Relaxed structures: Hf6CuAs2

Films of Hf6CuAs2 with (10-10) faces were cut to different thicknesses. Each has the bulk's composition, and bare surfaces. Indices refer to the conventional cell of the ordered crystal (P-62m). The in-plane lattice was held at the bulk's, and all atoms relaxed.

Hf6CuAs2 (P-62m), relaxed in PBEsol:
{"group": "P-62m", "cell": {"a": 7.321, "c": 3.588}, "sites": [["As", "2d", "1/3", "2/3", 0.5], ["Cu", "1a", 0, 0, 0], ["Hf", "3f", 0, 0.5908, 0], ["Hf", "3g", 0, 0.2513, 0.5]]}

The (10-10) surface of Hf6CuAs2 (P-62m), 6.3 Å film, relaxed in r2SCAN:
9
Lattice="7.3633 0 0 0 3.6288 0 0 0 18.1889" pbc="T T F"
Hf 5.33 0 6.714
As 0.043 1.814 7.057
Hf 2.772 1.814 7.32
Hf 0.627 0 9.094
Cu 3.456 0 9.094
Hf 5.4 1.814 9.094
Hf 2.772 1.814 10.869
As 0.043 1.814 11.132
Hf 5.33 0 11.475

The (10-10) surface of Hf6CuAs2 (P-62m), 6.3 Å film, relaxed in PBEsol:
9
Lattice="7.3215 0 0 0 3.5878 0 0 0 18.1889" pbc="T T F"
Hf 5.293 0 6.74
As 0.038 1.794 7.061
Hf 2.738 1.794 7.361
Hf 0.638 0 9.094
Cu 3.463 0 9.094
Hf 5.388 1.794 9.094
Hf 2.738 1.794 10.828
As 0.038 1.794 11.128
Hf 5.293 0 11.449

The (10-10) surface of Hf6CuAs2 (P-62m), 12.7 Å film, relaxed in r2SCAN:
18
Lattice="7.3633 0 0 0 3.6288 0 0 0 24.53" pbc="T T F"
Hf 5.382 0 6.72
As 0.073 1.814 7.073
Hf 2.798 1.814 7.323
Cu 3.574 0 9.003
Hf 0.633 0 9.137
Hf 5.466 1.814 9.109
Hf 2.73 1.814 10.652
As 7.327 1.814 11.227
Hf 5.153 0 11.694
Hf 1.471 0 12.836
As 3.645 1.814 13.303
Hf 6.411 1.814 13.878
Hf 4.314 0 15.393
Hf 1.784 1.814 15.421
Cu 7.255 0 15.527
Hf 6.48 1.814 17.207
As 3.755 1.814 17.457
Hf 1.7 0 17.81

The (10-10) surface of Hf6CuAs2 (P-62m), 12.7 Å film, relaxed in PBEsol:
18
Lattice="7.3215 0 0 0 3.5878 0 0 0 24.53" pbc="T T F"
Hf 5.336 0 6.755
As 0.074 1.794 7.106
Hf 2.773 1.794 7.36
Cu 3.556 0 9.03
Hf 5.448 1.794 9.124
Hf 0.637 0 9.16
Hf 2.71 1.794 10.674
As 7.287 1.794 11.232
Hf 5.126 0 11.696
Hf 1.465 0 12.834
As 3.627 1.794 13.298
Hf 6.371 1.794 13.856
Hf 4.298 0 15.37
Hf 1.787 1.794 15.406
Cu 7.216 0 15.5
Hf 6.434 1.794 17.17
As 3.735 1.794 17.424
Hf 1.675 0 17.775

The (10-10) surface of Hf6CuAs2 (P-62m), 19.0 Å film, relaxed in r2SCAN:
27
Lattice="7.3633 0 0 0 3.6288 0 0 0 30.871" pbc="T T F"
Hf 5.404 0 6.705
As 0.092 1.814 7.058
Hf 2.817 1.814 7.31
Cu 3.593 0 8.987
Hf 0.653 0 9.122
Hf 5.482 1.814 9.095
Hf 2.747 1.814 10.636
As 7.345 1.814 11.208
Hf 5.155 0 11.675
Hf 1.487 0 12.824
As 3.642 1.814 13.307
Hf 6.406 1.814 13.845
Hf 4.31 0 15.435
Cu 7.326 0 15.435
Hf 1.804 1.814 15.435
Hf 6.406 1.814 17.026
As 3.642 1.814 17.564
Hf 1.487 0 18.047
Hf 5.155 0 19.196
As 7.345 1.814 19.663
Hf 2.747 1.814 20.235
Hf 0.653 0 21.749
Hf 5.482 1.814 21.776
Cu 3.593 0 21.884
Hf 2.817 1.814 23.561
As 0.092 1.814 23.813
Hf 5.404 0 24.166

The (10-10) surface of Hf6CuAs2 (P-62m), 19.0 Å film, relaxed in PBEsol:
27
Lattice="7.3215 0 0 0 3.5878 0 0 0 30.871" pbc="T T F"
Hf 5.36 0 6.759
As 0.096 1.794 7.111
Hf 2.794 1.794 7.365
Cu 3.576 0 9.032
Hf 5.465 1.794 9.127
Hf 0.658 0 9.166
Hf 2.726 1.794 10.675
As 7.304 1.794 11.235
Hf 5.124 0 11.697
Hf 1.478 0 12.841
As 3.621 1.794 13.321
Hf 6.363 1.794 13.844
Hf 4.284 0 15.435
Cu 7.282 0 15.435
Hf 1.804 1.794 15.435
Hf 6.363 1.794 17.027
As 3.621 1.794 17.55
Hf 1.478 0 18.03
Hf 5.124 0 19.174
As 7.304 1.794 19.636
Hf 2.726 1.794 20.196
Hf 0.658 0 21.705
Hf 5.465 1.794 21.744
Cu 3.576 0 21.839
Hf 2.794 1.794 23.506
As 0.096 1.794 23.76
Hf 5.36 0 24.112
